Relaxed structures: BiSbTe3

In a sheet of BiSbTe3, one Bi atom in 4 was replaced by Cd or Sn. All runs used one cell of 20 atoms, in which the atoms and the in-plane lattice relaxed.

Cd substituting for Bi in a sheet of BiSbTe3, 1 in 4, relaxed in PBE (VASP):
20
Lattice="0 -8.6477 0 7.5621 4.3239 0 0 0 20.4632" pbc="T T F"
Te 2.435 -6.486 6.411
Te 6.403 -4.385 6.526
Te 2.369 -2.162 6.507
Te 6.403 0.061 6.526
Sb 0.036 -6.486 8.145
Bi 3.758 -4.331 8.185
Bi 3.758 0.007 8.185
Sb 0.012 -2.162 8.378
Te 1.279 -4.413 10.203
Te 5.073 -2.162 10.219
Te 1.279 0.089 10.203
Te 4.989 2.162 10.26
Bi 2.566 -2.162 12.222
Sb 6.279 -4.316 12.251
Sb 6.279 -0.007 12.251
Cd 2.533 -6.486 12.505
Te 3.876 -4.313 13.916
Te 7.51 -2.162 13.878
Te 3.876 -0.011 13.916
Te 7.494 2.162 13.946
